Monoclinic Ti3MoCo2Si2Ge from first principles

This crystal was derived from Ti3MoCo2Si3 (Amm2; itself made from TiCoSi by substitution) by replacing 33.3% of the Si by Ge in an ordered pattern.

How was it computed?
r2SCAN: meta-GGA DFT (our DFT code), gave the structure
HSE06: hybrid DFT (our DFT code), at the r2SCAN geometry
PBEsol: plane-wave DFT (our DFT code), relaxed for itself
SevenNet-0: machine-learned potential, relaxed for itself

Computing times, on virtual CPUs of a shared Intel Xeon server
Method | k-points | One run
r2SCAN (our DFT code) | 10×6×6 | 2.4 min on 2 CPUs
r2SCAN (VASP) | 10×6×6 | not given
PBEsol (our DFT code) | 10×6×6 | 2.4 min on 1 CPU
r2SCAN+rVV10 (our DFT code) | 10×6×6 | 2.1 min on 1 CPU
HSE06 (our DFT code) | 10×6×6 | 2.2 min on 8 CPUs
SevenNet-0 | n/a | under 1 s on 1 CPU
One run is the wall time to compute the 9-atom cell from scratch, at fixed geometry with those k-points, plus any analysis of its bands, orbitals and charges, which differs between methods.

The properties listed below are for a state with no moment on Co. HSE06 tends to make a metal's bands too wide and its moments too large, so a GGA is often nearer to measurement. The density of states is a broadened average over interpolated bands, and can be 20% or more from the value at the Fermi level itself.

Where are the atoms?
The crystal is monoclinic (Pm). Its primitive cell in fractional coordinates:
a, b, c = 3.446, 6.342, 6.361 Å; α, β, γ = 117.54°, 90°, 90°
Ge 0 0.6617 0.3128
Si 0 0.3136 0.6602
Si 0.5 0.0293 0.0307
Ti 0.5 0.5777 0.9767
Ti 0.5 0.4116 0.4177
Ti 0.5 0.9895 0.5897
Co 0 0.2467 0.9965
Co 0 0.0137 0.2557
Mo 0 0.7562 0.76

What does the calculation predict?
Property | Method and value
Formation energy (eV/atom) | r2SCAN gives −0.670, PBEsol gives −0.760, SevenNet-0 gives −0.752
Volume per atom (Å³) | r2SCAN gives 13.70, PBEsol gives 13.49, SevenNet-0 gives 13.97
Bulk modulus (GPa) | SevenNet-0 gives 160
Density of states within 0.4 eV of E_F (states/eV per atom) | r2SCAN gives 0.53, HSE06 gives 0.35, PBEsol gives 0.57

It has no band gap in r2SCAN, and the states at the Fermi level are mainly Ti d and Co d. It has none in HSE06 either.

What is known of its stability?
At 0 K, SevenNet-0 finds it unstable, with imaginary vibration in a supercell of 72 atoms (down to 45i cm⁻¹).